SnZrSe2Te2 (Cm)

SnZrSe2Te2 was derived from HfZrSe2Te2 (Cm; itself made from HfSe2 by substitution) by replacing Hf by Sn.

We optimised the atoms and lattice with plane-wave r2SCAN+D3(BJ) in VASP, keeping the symmetry. We then ran the hybrid HSE06+D3(BJ) (VASP) on the result. For comparison we relaxed it with rev-vdW-DF2 (VASP).

Computing times, on virtual CPUs of a shared Intel Xeon server
Method | k-points | One run
r2SCAN+D3(BJ) (VASP) | 10×7×10 | not given
r2SCAN+D3(BJ) (GPAW) | 10×7×10 | 12 min on 8 CPUs
rev-vdW-DF2 (VASP) | 10×7×10 | not given
r2SCAN-L (VASP) | 10×7×10 | not given
HSE06+D3(BJ) (VASP) | 8×6×8 | not given
One run is the wall time to compute the 6-atom cell from scratch, at fixed geometry with those k-points, plus any analysis of its bands, orbitals and charges, which differs between methods. HSE06+D3(BJ) (VASP) takes its exact exchange from every second k-point along each axis.

HSE06+D3(BJ) tends to make a metal's bands too wide and its moments too large, so a GGA is often nearer to measurement. The density of states is a broadened average over interpolated bands, and can be 20% or more from the value at the Fermi level itself.

The crystal is monoclinic, Cm (No. 8), with a = 14.858 Å, b = 3.855 Å, c = 7.014 Å, β = 118.0°. Its sites are Se 2a (0.8738, 0, 0.200), 2a (0.3827, 0, 0.724); Zr 2a (0.4727, 0, 0.473); Te 2a (0.1286, 0, 0.772), 2a (0.6323, 0, 0.332); Sn 2a (0.0100, 0, 0.999).

Property | r2SCAN+D3(BJ) | HSE06+D3(BJ) | rev-vdW-DF2
Formation energy (eV/atom) | −0.759 | n/a | −0.643
Volume per atom (Å³) | 29.55 | n/a | 29.44
Density of states at E_F (states/eV per atom) | 0.24 | 0.16 | 0.31

It has no band gap in r2SCAN+D3(BJ). It has none in HSE06+D3(BJ) either.